Relaxed structures: SnGeSi8

In SnGeSi8, every Si atom was replaced by C or Pb. Each began in the structure of SnGeSi8, and the atoms and the lattice relaxed within its symmetry.

SnGeSi8 (Imm2), relaxed in r2SCAN (VASP):
{"group": "Imm2", "cell": {"a": 3.936, "b": 3.936, "c": 27.912}, "sites": [["Ge", "2a", 0, 0, 0.3037], ["Si", "2a", 0, 0, 0.0917], ["Si", "2a", 0, 0, 0.4966], ["Si", "2a", 0, 0, 0.707], ["Si", "2a", 0, 0, 0.9009], ["Si", "2b", 0, 0.5, 0.3533], ["Si", "2b", 0, 0.5, 0.5446], ["Si", "2b", 0, 0.5, 0.7539], ["Si", "2b", 0, 0.5, 0.9488], ["Sn", "2b", 0, 0.5, 0.1493]]}

SnGeSi8 (Imm2), relaxed in revTPSS (VASP):
{"group": "Imm2", "cell": {"a": 3.939, "b": 3.939, "c": 27.938}, "sites": [["Ge", "2b", 0, 0.5, 0.6961], ["Si", "2a", 0, 0, 0.1462], ["Si", "2a", 0, 0, 0.5511], ["Si", "2a", 0, 0, 0.7461], ["Si", "2a", 0, 0, 0.9557], ["Si", "2b", 0, 0.5, 0.0988], ["Si", "2b", 0, 0.5, 0.2928], ["Si", "2b", 0, 0.5, 0.5035], ["Si", "2b", 0, 0.5, 0.9088], ["Sn", "2a", 0, 0, 0.3508]]}

SnGeSi8 (Imm2), relaxed in WC (SIESTA):
{"group": "Imm2", "cell": {"a": 3.957, "b": 3.957, "c": 27.993}, "sites": [["Ge", "2b", 0, 0.5, 0.6962], ["Si", "2a", 0, 0, 0.1464], ["Si", "2a", 0, 0, 0.5511], ["Si", "2a", 0, 0, 0.7462], ["Si", "2a", 0, 0, 0.9555], ["Si", "2b", 0, 0.5, 0.0989], ["Si", "2b", 0, 0.5, 0.2931], ["Si", "2b", 0, 0.5, 0.5034], ["Si", "2b", 0, 0.5, 0.9084], ["Sn", "2a", 0, 0, 0.3508]]}

SnGePb8 (Imm2), unstable to distortion according to a learned potential, relaxed in revTPSS (VASP):
{"group": "Imm2", "cell": {"a": 4.769, "b": 4.795, "c": 34.143}, "sites": [["Ge", "2a", 0, 0, 0.2989], ["Pb", "2a", 0, 0, 0.104], ["Pb", "2a", 0, 0, 0.4997], ["Pb", "2a", 0, 0, 0.703], ["Pb", "2a", 0, 0, 0.8952], ["Pb", "2b", 0, 0.5, 0.3423], ["Pb", "2b", 0, 0.5, 0.5514], ["Pb", "2b", 0, 0.5, 0.7554], ["Pb", "2b", 0, 0.5, 0.9465], ["Sn", "2b", 0, 0.5, 0.1537]]}

SnGePb8 (Imm2), unstable to distortion according to a learned potential, relaxed in WC (SIESTA):
{"group": "Imm2", "cell": {"a": 4.785, "b": 4.803, "c": 34.235}, "sites": [["Ge", "2a", 0, 0, 0.2988], ["Pb", "2a", 0, 0, 0.1042], ["Pb", "2a", 0, 0, 0.4996], ["Pb", "2a", 0, 0, 0.703], ["Pb", "2a", 0, 0, 0.8949], ["Pb", "2b", 0, 0.5, 0.342], ["Pb", "2b", 0, 0.5, 0.5516], ["Pb", "2b", 0, 0.5, 0.7555], ["Pb", "2b", 0, 0.5, 0.9465], ["Sn", "2b", 0, 0.5, 0.1538]]}
